Relaxed structures: La4Ti5Te3O24

One point defect at a time was put into La4Ti5Te3O24: O vacancy (site 22 of 24); Ti vacancy (site 1 of 5). The perfect cell has 36 atoms. Its lattice was held, and the atoms relaxed.

La4Ti5Te3O24 (P1), relaxed in PBE:
36
Lattice="0.1535 -7.4207 -0.0264 -7.4328 -0.0005 0.0109 3.6874 3.6411 -9.1236" pbc="T T T"
La 3.826 -3.79 -9.113
O 3.344 -1.366 -8.961
O -3.44 1.224 -9.033
Ti -0.008 -3.675 -7.533
Ti -3.635 -0.187 -7.548
O 2.085 -4.189 -7.436
O -1.84 -3.435 -7.393
O -1.772 -0.478 -7.448
O 1.752 0.348 -7.424
O 0.158 -2.281 -6.318
O -0.075 2.175 -6.255
O -3.729 -1.545 -6.204
O -3.654 1.414 -6.238
Ti -1.823 -1.882 -6.062
Te 1.863 1.779 -6.117
O 1.632 0.509 -4.674
O -5.138 -4.389 -4.648
O -2.053 -3.127 -4.55
La 1.915 -1.886 -4.603
O -1.568 -0.623 -4.623
La -1.891 1.81 -4.541
Ti -1.781 -1.86 -3.179
Ti -5.498 -5.553 -3.018
O 0.112 -5.434 -3.015
O -3.409 -6.082 -2.885
O 0.082 -2.065 -2.916
O -3.791 -1.456 -2.869
O -5.185 -4.189 -1.842
O -1.968 -3.268 -1.698
O -5.614 0.328 -1.67
O -1.787 -0.39 -1.638
Te -0.019 -3.641 -1.471
Te -3.694 -0.05 -1.515
O -3.318 -6.204 -0.033
La -3.675 -3.705 -0.008
O -4.013 -1.272 -0.034

A neutral O vacancy (site 22 of 24) in La4Ti5Te3O24 (P1), 36-atom cell, relaxed in PBE:
35
Lattice="0.1535 -7.4207 -0.0264 -7.4328 -0.0005 0.0109 3.6874 3.6411 -9.1236" pbc="T T T"
O 3.216 -1.132 -8.971
La 0.308 -0.316 -8.892
O -3.797 1.569 -8.61
Ti -0.303 -3.842 -7.671
O -2.035 -3.375 -7.688
O -1.821 -0.425 -7.495
Ti -3.646 0.12 -7.48
O 1.764 0.188 -7.004
O 0.149 -2.382 -6.619
O -0.26 2.23 -6.374
O -3.767 -1.656 -6.272
Ti -1.973 -1.906 -6.235
Te 1.935 1.951 -5.978
O -3.592 1.239 -5.83
La 1.717 -1.594 -4.851
O -1.503 -0.755 -4.764
O -2.019 -3.288 -4.735
O 1.331 0.844 -4.499
La -1.632 1.639 -4.446
O -5.159 -4.14 -4.319
Ti -1.785 -2.08 -3.377
O 0.081 -2.225 -3.172
O -3.788 -1.524 -3.034
O -3.41 -6.113 -2.896
Ti -5.238 -5.339 -2.879
O 0.163 -5.262 -2.516
O -1.733 -0.456 -1.891
O -1.869 -3.365 -1.794
O -5.55 0.232 -1.69
Te -3.645 -0.218 -1.615
O -4.997 -4.284 -1.462
Te 0.052 -3.563 -1.433
La 0.094 -7.132 -0.387
O -3.114 -6.44 -0.105
O -3.869 -1.446 -0.096

A neutral Ti vacancy (site 1 of 5) in La4Ti5Te3O24 (P1), 36-atom cell, spin-polarized, relaxed in PBE:
35
Lattice="0.1535 -7.4207 -0.0264 -7.4328 -0.0005 0.0109 3.6874 3.6411 -9.1236" pbc="T T T"
La -0.136 0.062 -9.071
La -3.644 3.412 -9.013
O 2.024 -4.045 -7.518
Ti 0.018 -3.467 -7.542
O 1.481 0.535 -7.5
O -1.86 -3.288 -7.364
O -1.502 -0.275 -6.993
O 0.21 -2.12 -6.35
O -3.697 1.734 -6.332
Te 1.838 1.875 -6.239
O -0.083 2.414 -6.221
Ti -2.037 -1.876 -6.007
O -3.751 -1.564 -5.968
La -1.87 1.616 -4.826
O -5.175 -4.35 -4.656
O 1.508 0.63 -4.714
La 1.839 -1.831 -4.604
O -2.05 -3.241 -4.47
O -1.477 -0.743 -4.371
Ti -5.425 -5.614 -3.148
Ti -1.829 -2.046 -3.116
O -3.466 -6.096 -2.973
O 0.029 -5.245 -2.962
O 0.141 -2.409 -2.8
O -3.758 -1.582 -2.764
O -5.39 -4.202 -1.853
O -5.623 0.271 -1.85
Te 0.076 -3.903 -1.489
O -1.812 -3.455 -1.54
O -1.803 -0.443 -1.53
Te -3.684 -0.045 -1.518
O -0.012 -5.294 -0.219
O -6.761 -2.633 -0.163
O -3.417 -6.094 -0.12
O -4.146 -1.156 -0.003
